Relaxed structures: MgAu5Ag2

Biaxial strain was applied to MgAu5Ag2 in the (100) plane. Positive strain is tensile. Indices refer to the conventional cell of the ordered crystal (I4/mmm). On the tetragonal axes of the simpler crystal in which Mg and Au aren't told apart, (100) is of the type {110}. The atoms and the rest of the lattice relaxed, so that the only stress is the imposed one.

MgAu5Ag2 (I4/mmm), -1.5% biaxial strain in the (100) plane, relaxed in r2SCAN (VASP):
{"group": "Immm", "cell": {"a": 4.013, "b": 4.169, "c": 16.447}, "sites": [["Ag", "4i", 0, 0, 0.2517], ["Au", "2c", 0, 0, 0.5], ["Au", "4j", 0, 0.5, 0.1235], ["Au", "4j", 0, 0.5, 0.3767], ["Mg", "2a", 0, 0, 0]]}

MgAu5Ag2 (I4/mmm), -1.5% biaxial strain in the (100) plane, relaxed in PBEsol (VASP):
{"group": "Immm", "cell": {"a": 3.973, "b": 4.124, "c": 16.279}, "sites": [["Ag", "4i", 0, 0, 0.2517], ["Au", "2c", 0, 0, 0.5], ["Au", "4j", 0, 0.5, 0.1242], ["Au", "4j", 0, 0.5, 0.3759], ["Mg", "2a", 0, 0, 0]]}

MgAu5Ag2 (I4/mmm), -0.75% biaxial strain in the (100) plane, relaxed in r2SCAN (VASP):
{"group": "Immm", "cell": {"a": 4.044, "b": 4.121, "c": 16.572}, "sites": [["Ag", "4i", 0, 0, 0.2518], ["Au", "2c", 0, 0, 0.5], ["Au", "4j", 0, 0.5, 0.1234], ["Au", "4j", 0, 0.5, 0.3767], ["Mg", "2a", 0, 0, 0]]}

MgAu5Ag2 (I4/mmm), -0.75% biaxial strain in the (100) plane, relaxed in PBEsol (VASP):
{"group": "Immm", "cell": {"a": 4.003, "b": 4.08, "c": 16.403}, "sites": [["Ag", "4i", 0, 0, 0.2519], ["Au", "2c", 0, 0, 0.5], ["Au", "4j", 0, 0.5, 0.1241], ["Au", "4j", 0, 0.5, 0.3759], ["Mg", "2a", 0, 0, 0]]}

MgAu5Ag2 (I4/mmm), +0.75% biaxial strain in the (100) plane, relaxed in r2SCAN (VASP):
{"group": "Immm", "cell": {"a": 4.029, "b": 4.105, "c": 16.822}, "sites": [["Ag", "4i", 0, 0, 0.2519], ["Au", "2c", 0, 0, 0.5], ["Au", "4j", 0, 0.5, 0.1233], ["Au", "4j", 0, 0.5, 0.3767], ["Mg", "2a", 0, 0, 0]]}

MgAu5Ag2 (I4/mmm), +0.75% biaxial strain in the (100) plane, relaxed in PBEsol (VASP):
{"group": "Immm", "cell": {"a": 3.988, "b": 4.064, "c": 16.651}, "sites": [["Ag", "4i", 0, 0, 0.252], ["Au", "2c", 0, 0, 0.5], ["Au", "4j", 0, 0.5, 0.124], ["Au", "4j", 0, 0.5, 0.3759], ["Mg", "2a", 0, 0, 0]]}

MgAu5Ag2 (I4/mmm), +1.5% biaxial strain in the (100) plane, relaxed in r2SCAN (VASP):
{"group": "Immm", "cell": {"a": 3.989, "b": 4.135, "c": 16.948}, "sites": [["Ag", "4i", 0, 0, 0.252], ["Au", "2c", 0, 0, 0.5], ["Au", "4j", 0, 0.5, 0.1233], ["Au", "4j", 0, 0.5, 0.3767], ["Mg", "2a", 0, 0, 0]]}

MgAu5Ag2 (I4/mmm), +1.5% biaxial strain in the (100) plane, relaxed in PBEsol (VASP):
{"group": "Immm", "cell": {"a": 3.947, "b": 4.094, "c": 16.775}, "sites": [["Ag", "4i", 0, 0, 0.2521], ["Au", "2c", 0, 0, 0.5], ["Au", "4j", 0, 0.5, 0.124], ["Au", "4j", 0, 0.5, 0.3759], ["Mg", "2a", 0, 0, 0]]}

MgAu5Ag2 (I4/mmm), +1.5% biaxial strain in the (100) plane, other dimensions held, relaxed in r2SCAN (VASP):
{"group": "Immm", "cell": {"a": 4.074, "b": 4.135, "c": 16.948}, "sites": [["Ag", "4i", 0, 0, 0.2521], ["Au", "2c", 0, 0, 0.5], ["Au", "4j", 0, 0.5, 0.1232], ["Au", "4j", 0, 0.5, 0.3768], ["Mg", "2a", 0, 0, 0]]}

MgAu5Ag2 (I4/mmm), +1.5% biaxial strain in the (100) plane, other dimensions held, relaxed in PBEsol (VASP):
{"group": "Immm", "cell": {"a": 4.033, "b": 4.094, "c": 16.775}, "sites": [["Ag", "4i", 0, 0, 0.2522], ["Au", "2c", 0, 0, 0.5], ["Au", "4j", 0, 0.5, 0.1239], ["Au", "4j", 0, 0.5, 0.3759], ["Mg", "2a", 0, 0, 0]]}
